Relaxed structures: CdSiN2

In CdSiN2, one N atom in 16 (site 2 of 2) was replaced by C, O or P. All runs used one cell of 32 atoms, in which the atoms and the lattice relaxed.

CdSiN2 (Pna21), relaxed in r2SCAN:
{"group": "Pna2_1", "cell": {"a": 5.379, "b": 6.715, "c": 5.25}, "sites": [["Cd", "4a", 0.0755, 0.1241, 0.9994], ["N", "4a", 0.0375, 0.5801, 0.3297], ["N", "4a", 0.1244, 0.1697, 0.4267], ["Si", "4a", 0.0628, 0.6248, 0.0029]]}

CdSiN2 (Pna21), relaxed in r2SCAN+rVV10:
{"group": "Pna2_1", "cell": {"a": 5.364, "b": 6.702, "c": 5.239}, "sites": [["Cd", "4a", 0.0748, 0.1241, 0.9995], ["N", "4a", 0.0378, 0.5804, 0.33], ["N", "4a", 0.1239, 0.1694, 0.4263], ["Si", "4a", 0.063, 0.6248, 0.0029]]}

C substituting for N (site 2 of 2) in CdSiN2 (Pna21), 1 in 16, spin-polarized, relaxed in r2SCAN:
32
Lattice="-5.4371 0.002 -5.2415 5.4288 -0.0226 -5.233 0.0111 -6.7381 -5.2504" pbc="T T T"
C 0.674 -5.632 -13.455
Si -0.395 -4.186 -13.074
N -2.925 -6.209 -11.375
N 2.55 -6.219 -11.367
N -0.246 -3.912 -11.353
Cd 0.424 -5.921 -10.536
Cd -2.329 -4.216 -10.486
Cd 3.134 -4.215 -10.483
Si 0.332 -2.544 -10.454
N 0.218 -2.837 -8.743
N 0.694 -5.6 -8.262
N -1.99 -4.51 -8.248
N 3.357 -4.493 -8.23
Si -2.974 -5.905 -7.856
Si 2.377 -5.904 -7.853
Si -0.31 -4.218 -7.851
Cd -3.136 -2.564 -7.869
Cd 2.289 -2.516 -7.862
Cd -0.422 -0.839 -7.901
N -0.189 -3.934 -6.124
N -0.69 -1.17 -5.651
N -3.407 -2.223 -5.625
N 2.024 -2.236 -5.615
N 4.73 -1.189 -5.624
Cd 0.404 -5.945 -5.258
Si 0.336 -2.535 -5.233
Si -2.369 -0.852 -5.232
Si 3.049 -0.872 -5.21
N 0.196 -2.813 -3.516
N 2.895 -0.556 -3.503
N -2.438 -0.544 -3.516
Cd -0.381 -0.832 -2.63

C substituting for N (site 2 of 2) in CdSiN2 (Pna21), 1 in 16, spin-polarized, relaxed in PBEsol:
32
Lattice="-5.4379 0.003 -5.2392 5.4288 -0.021 -5.23 0.0105 -6.696 -5.2461" pbc="T T T"
C 0.659 -5.612 -13.458
Si -0.398 -4.165 -13.07
N -2.936 -6.157 -11.364
N 2.543 -6.165 -11.351
N -0.262 -3.895 -11.34
Cd 0.431 -5.878 -10.538
Cd -2.326 -4.192 -10.472
Cd 3.141 -4.189 -10.472
Si 0.337 -2.524 -10.449
N 0.226 -2.802 -8.73
N 0.685 -5.576 -8.275
N -2.003 -4.468 -8.253
N 3.347 -4.451 -8.238
Si -2.992 -5.866 -7.853
Si 2.372 -5.868 -7.851
Cd -3.143 -2.545 -7.859
Cd 2.283 -2.498 -7.853
Cd -0.426 -0.83 -7.886
Si -0.318 -4.191 -7.849
N -0.202 -3.921 -6.115
N -0.681 -1.149 -5.653
N -3.397 -2.224 -5.633
N 2.034 -2.234 -5.625
N 4.742 -1.166 -5.636
Cd 0.415 -5.899 -5.228
Si 0.342 -2.519 -5.229
Si 3.058 -0.867 -5.208
Si -2.365 -0.847 -5.229
N 0.209 -2.783 -3.504
N -2.432 -0.554 -3.506
N 2.908 -0.568 -3.493
Cd -0.389 -0.823 -2.623

C substituting for N (site 2 of 2) in CdSiN2 (Pna21), 1 in 16, spin-polarized, relaxed in r2SCAN+rVV10:
32
Lattice="-5.4221 0.0021 -5.2304 5.4139 -0.0223 -5.2221 0.0111 -6.7249 -5.239" pbc="T T T"
C 0.669 -5.624 -13.426
Si -0.394 -4.177 -13.046
N -2.918 -6.194 -11.349
N 2.543 -6.203 -11.341
N -0.247 -3.906 -11.328
Cd 0.419 -5.91 -10.514
Cd -2.327 -4.208 -10.462
Cd 3.121 -4.206 -10.46
Si 0.332 -2.539 -10.432
N 0.219 -2.829 -8.722
N 0.69 -5.59 -8.247
N -1.988 -4.499 -8.232
N 3.345 -4.481 -8.215
Cd -3.124 -2.559 -7.852
Cd -0.418 -0.838 -7.884
Si -2.967 -5.893 -7.839
Si 2.37 -5.892 -7.836
Si -0.311 -4.209 -7.834
Cd 2.287 -2.509 -7.845
N -0.19 -3.928 -6.11
N -3.395 -2.22 -5.615
N 2.021 -2.233 -5.606
N -0.685 -1.166 -5.641
N 4.72 -1.186 -5.615
Cd 0.4 -5.932 -5.248
Si 0.336 -2.53 -5.221
Si -2.361 -0.85 -5.221
Si 3.042 -0.87 -5.198
N 0.198 -2.806 -3.506
N 2.888 -0.557 -3.493
N -2.43 -0.545 -3.507
Cd -0.375 -0.83 -2.624

O substituting for N (site 2 of 2) in CdSiN2 (Pna21), 1 in 16, relaxed in r2SCAN:
32
Lattice="-5.3755 -0.0254 -5.2778 5.3683 0.0195 -5.2704 -0.0314 -6.7658 -5.2778" pbc="T T T"
O 0.723 -5.488 -13.513
Si -0.367 -4.18 -13.151
N -2.919 -6.239 -11.46
N 2.439 -6.221 -11.452
N -0.208 -3.932 -11.453
Cd -2.312 -4.24 -10.558
Cd 0.357 -5.942 -10.534
Cd 3.071 -4.211 -10.544
Si 0.321 -2.549 -10.537
N 0.192 -2.875 -8.83
N 0.652 -5.619 -8.292
N 3.377 -4.562 -8.3
N -2.033 -4.538 -8.293
Si -2.997 -5.915 -7.876
Si 2.337 -5.924 -7.9
Si -0.345 -4.233 -7.901
Cd -3.112 -2.548 -7.912
Cd 2.259 -2.536 -7.911
Cd -0.446 -0.911 -7.901
N -0.213 -3.918 -6.184
N -3.371 -2.242 -5.66
N 1.996 -2.224 -5.654
N 4.679 -1.155 -5.67
N -0.692 -1.159 -5.639
Cd 0.343 -5.964 -5.36
Si 0.319 -2.544 -5.263
Si -2.38 -0.851 -5.261
Si 3.002 -0.845 -5.263
N 0.19 -2.855 -3.547
N -2.556 -0.521 -3.549
N 2.879 -0.537 -3.545
Cd -0.426 -0.846 -2.661

O substituting for N (site 2 of 2) in CdSiN2 (Pna21), 1 in 16, relaxed in PBEsol:
32
Lattice="-5.3783 -0.0241 -5.28 5.3715 0.0183 -5.273 -0.0298 -6.7202 -5.2802" pbc="T T T"
O 0.711 -5.471 -13.534
Si -0.375 -4.152 -13.157
N -2.93 -6.181 -11.458
N 2.434 -6.164 -11.449
N -0.22 -3.919 -11.449
Cd -2.305 -4.213 -10.555
Cd 0.366 -5.9 -10.534
Cd 3.081 -4.184 -10.543
Si 0.33 -2.532 -10.542
N 0.209 -2.841 -8.825
N 0.642 -5.597 -8.309
N -2.043 -4.49 -8.31
N 3.366 -4.515 -8.317
Si -3.002 -5.875 -7.88
Si 2.332 -5.884 -7.904
Si -0.351 -4.205 -7.906
Cd -3.122 -2.528 -7.909
Cd 2.258 -2.518 -7.906
Cd -0.458 -0.913 -7.897
N -0.224 -3.906 -6.179
N -3.361 -2.24 -5.676
N 2.009 -2.223 -5.669
N -0.68 -1.136 -5.657
N 4.694 -1.133 -5.682
Cd 0.352 -5.921 -5.359
Si 0.327 -2.527 -5.268
Si -2.374 -0.844 -5.265
Si 3.011 -0.838 -5.265
N 0.201 -2.821 -3.542
N -2.543 -0.534 -3.544
N 2.893 -0.547 -3.539
Cd -0.434 -0.842 -2.653

O substituting for N (site 2 of 2) in CdSiN2 (Pna21), 1 in 16, relaxed in r2SCAN+rVV10:
32
Lattice="-5.3602 -0.0263 -5.2668 5.3519 0.0195 -5.2583 -0.0324 -6.7519 -5.2669" pbc="T T T"
O 0.716 -5.478 -13.487
Si -0.37 -4.172 -13.122
N -2.916 -6.225 -11.433
N 2.428 -6.206 -11.425
N -0.211 -3.928 -11.425
Cd 0.349 -5.931 -10.511
Cd -2.312 -4.234 -10.535
Cd 3.056 -4.204 -10.521
Si 0.319 -2.546 -10.514
N 0.192 -2.867 -8.808
N 0.646 -5.61 -8.277
N 3.362 -4.55 -8.284
N -2.031 -4.527 -8.278
Si -2.99 -5.904 -7.859
Si 2.327 -5.913 -7.883
Si -0.346 -4.224 -7.884
Cd -3.099 -2.543 -7.895
Cd 2.257 -2.532 -7.893
Cd -0.437 -0.903 -7.885
N -0.215 -3.914 -6.168
N -3.359 -2.241 -5.651
N 4.667 -1.152 -5.663
N 1.992 -2.222 -5.644
N -0.688 -1.154 -5.63
Cd 0.337 -5.952 -5.34
Si 0.318 -2.539 -5.252
Si -2.373 -0.85 -5.25
Si 2.993 -0.843 -5.251
N 0.19 -2.846 -3.538
N -2.548 -0.524 -3.54
N 2.873 -0.538 -3.535
Cd -0.421 -0.843 -2.655

P substituting for N (site 2 of 2) in CdSiN2 (Pna21), 1 in 16, relaxed in r2SCAN:
32
Lattice="-5.5201 0.0286 -5.2961 5.4993 -0.0526 -5.2748 0.0399 -6.8017 -5.3007" pbc="T T T"
P 0.601 -5.859 -13.725
Si -0.521 -4.108 -13.148
N -2.876 -6.261 -11.507
N 2.7 -6.276 -11.435
N -0.254 -3.93 -11.438
Cd 0.488 -5.974 -10.669
Cd -2.364 -4.248 -10.567
Cd 3.221 -4.233 -10.558
Si 0.332 -2.551 -10.557
N 0.253 -2.884 -8.851
N 0.742 -5.648 -8.313
N -1.949 -4.54 -8.327
N 3.347 -4.481 -8.285
Si -2.818 -5.977 -7.884
Si 2.447 -5.961 -7.922
Si -0.268 -4.242 -7.933
Cd -3.228 -2.616 -7.934
Cd 2.268 -2.492 -7.898
Cd -0.632 -1.1 -7.873
N -0.186 -3.902 -6.218
N -3.456 -2.205 -5.678
N 4.781 -1.258 -5.689
Cd 0.44 -6.003 -5.563
N 2.05 -2.253 -5.631
N -0.7 -1.183 -5.635
Si 0.348 -2.547 -5.261
Si -2.39 -0.841 -5.269
Si 3.115 -0.894 -5.238
N 0.198 -2.816 -3.528
N 2.899 -0.568 -3.533
N -2.412 -0.549 -3.535
Cd -0.348 -0.84 -2.68

P substituting for N (site 2 of 2) in CdSiN2 (Pna21), 1 in 16, relaxed in PBEsol:
32
Lattice="-5.519 0.0269 -5.298 5.4958 -0.0492 -5.2741 0.0358 -6.7572 -5.3003" pbc="T T T"
P 0.586 -5.829 -13.73
Si -0.529 -4.077 -13.147
N -2.894 -6.208 -11.504
N 2.675 -6.219 -11.424
N -0.271 -3.917 -11.427
Cd 0.487 -5.931 -10.668
Cd -2.364 -4.223 -10.56
Cd 3.221 -4.206 -10.552
Si 0.336 -2.532 -10.559
N 0.261 -2.848 -8.844
N 0.731 -5.622 -8.337
N -1.962 -4.495 -8.339
N 3.334 -4.438 -8.3
Si -2.83 -5.935 -7.882
Si 2.436 -5.921 -7.926
Si -0.275 -4.215 -7.937
Cd -3.23 -2.599 -7.928
Cd 2.26 -2.474 -7.891
Cd -0.639 -1.094 -7.866
N -0.2 -3.892 -6.211
N -3.446 -2.208 -5.691
N 4.788 -1.231 -5.704
Cd 0.444 -5.958 -5.552
N 2.058 -2.253 -5.645
N -0.692 -1.162 -5.645
Si 0.353 -2.532 -5.261
Si -2.388 -0.837 -5.271
Si 3.118 -0.889 -5.24
N 0.212 -2.784 -3.519
N -2.411 -0.56 -3.53
N 2.907 -0.581 -3.526
Cd -0.359 -0.828 -2.674

P substituting for N (site 2 of 2) in CdSiN2 (Pna21), 1 in 16, relaxed in r2SCAN+rVV10:
32
Lattice="-5.5041 0.0279 -5.286 5.483 -0.0522 -5.2644 0.0391 -6.787 -5.2906" pbc="T T T"
P 0.594 -5.85 -13.701
Si -0.521 -4.1 -13.122
N -2.87 -6.246 -11.484
N 2.69 -6.259 -11.41
N -0.255 -3.925 -11.413
Cd 0.483 -5.96 -10.645
Cd -2.363 -4.238 -10.547
Cd 3.207 -4.223 -10.536
Si 0.333 -2.546 -10.537
N 0.255 -2.876 -8.833
N 0.737 -5.638 -8.301
N -1.948 -4.527 -8.314
N 3.333 -4.468 -8.271
Si -2.812 -5.963 -7.868
Si 2.438 -5.948 -7.907
Si -0.269 -4.233 -7.919
Cd -3.214 -2.612 -7.918
Cd 2.265 -2.485 -7.881
Cd -0.63 -1.101 -7.855
N -0.188 -3.895 -6.205
N -3.443 -2.202 -5.67
N 4.769 -1.254 -5.682
Cd 0.433 -5.989 -5.555
N 2.047 -2.251 -5.623
N -0.694 -1.178 -5.624
Si 0.348 -2.543 -5.251
Si -2.382 -0.838 -5.258
Si 3.107 -0.892 -5.228
N 0.2 -2.81 -3.52
N 2.89 -0.57 -3.525
N -2.403 -0.549 -3.527
Cd -0.342 -0.839 -2.675
